Monoclinic Pt2Hg3Se2Te3 from first principles

This crystal was built from Sn2Ge3Se2Te3 (C2/m; itself made from GeTe by substitution) by replacing Ge by Hg, then replacing Sn by Pt.

How was it computed?
We optimised the atoms and lattice with plane-wave r2SCAN in VASP, keeping the symmetry. For comparison we relaxed it with PBEsol (VASP) and the machine-learned potential PET-OMat-S.

Computing times, on virtual CPUs of a shared Intel Xeon server
Method | k-points | One run
r2SCAN (VASP) | 7×7×7 | 3 min on 12 CPUs
PBEsol (VASP) | 7×7×7 | 2.4 min on 6 CPUs
HSE06 (VASP) | 4×4×4 | 50 min on 16 CPUs
PET-OMat-S | n/a | under 1 s on 1 CPU
One run is the wall time to compute the 10-atom cell from scratch, at fixed geometry with those k-points, plus any analysis of its bands, orbitals and charges, which differs between methods.

A machine-learned potential finds that this structure, once disturbed, distorts and gains at least 13 meV per atom. The density of states is a broadened average over interpolated bands, and can be 20% or more from the value at the Fermi level itself.

What does the calculation predict?
Property | Method and value
Formation energy (eV/atom) | r2SCAN gives −0.175, PBEsol gives −0.174, PET-OMat-S gives −0.162
Volume per atom (Å³) | r2SCAN gives 24.40, PBEsol gives 23.40, PET-OMat-S gives 25.27
Density of states at E_F (states/eV per atom) | r2SCAN gives 0.45, PBEsol gives 0.48

It has no band gap in r2SCAN.

What is known of its stability?
At 0 K, PET-OMat-S finds almost no stiffness against one strain.

Where are the atoms?
The crystal is monoclinic (C2/m). Its primitive cell in JSON:
{"lattice_angstrom": [[0.0, -3.8956, 0.0], [-7.3187, 1.9478, 0.003], [-2.0166, 1.9478, -8.5574]], "species": ["Hg", "Hg", "Hg", "Se", "Se", "Pt", "Pt", "Te", "Te", "Te"], "fractional": [[0.1066, 0.8266, 0.3867], [0.5, 0.0, 0.0], [0.8934, 0.1734, 0.6133], [0.73, 0.1657, 0.2942], [0.27, 0.8343, 0.7058], [0.3031, 0.4, 0.2061], [0.6969, 0.6, 0.7939], [0.8734, 0.6447, 0.1022], [0.1266, 0.3553, 0.8978], [0.5, 0.5, 0.5]]}